HfTaCr4N6 (P3m1)

HfTaCr4N6 was built from HfTaMo4N6 (P3m1; itself made from MoN by substitution) by replacing Mo by Cr.

Method
The geometry is from PBE (420 eV cutoff) under symmetry constraints. Single-point runs followed with r2SCAN. Values from the machine-learned potential SevenNet-l3i5 follow a separate relaxation.

Computing times, on virtual CPUs of a shared Intel Xeon (Granite Rapids) server
Method | k-points | One run
PBE | 12×12×2 | 2 min on 2 CPUs
r2SCAN | 12×12×2 | 5.6 min on 1 CPU
SevenNet-l3i5 | n/a | under 1 s on 1 CPU
One run is the wall time to compute the 12-atom cell from scratch, at fixed geometry with those k-points, plus any analysis of its bands, orbitals and charges, which differs between methods.

The density of states is a broadened average over interpolated bands, and can be 20% or more from the value at the Fermi level itself. Bulk HfTaCr4N6 was computed with parallel spins. At its relaxed geometry under PBE, the lower of two antiparallel starts ends about 160 meV per magnetic atom lower, so the moment, gap and stability given are not the ground state's.

Structure
The crystal is trigonal, P3m1 (No. 156), with a = 2.941 Å, c = 15.615 Å. Its sites are N 1c (2/3, 1/3, 0.0812), 1b (1/3, 2/3, 0.2372), 1c (2/3, 1/3, 0.3925), 1b (1/3, 2/3, 0.5881), 1c (2/3, 1/3, 0.7698), 1b (1/3, 2/3, 0.9250); Cr 1a (0, 0, 0.0061), 1a (0, 0, 0.1625), 1a (0, 0, 0.3152), 1a (0, 0, 0.8533); Hf 1a (0, 0, 0.4895); Ta 1a (0, 0, 0.6796).

Properties
Formation energy (eV/atom): PBE gives −0.587, SevenNet-l3i5 gives −0.664
Spin moment per atom (μB): PBE gives 0.65, r2SCAN gives 0.74
Volume per atom (Å³): PBE gives 9.75, SevenNet-l3i5 gives 9.53
Density of states within 0.4 eV of E_F (states/eV per atom): PBE gives 0.54, r2SCAN gives 0.37

It has no band gap in PBE, and the states at the Fermi level are mainly Cr d.

Stability
At 0 K, SevenNet-l3i5 finds it unstable, with imaginary vibration at the zone centre (down to 97i cm⁻¹).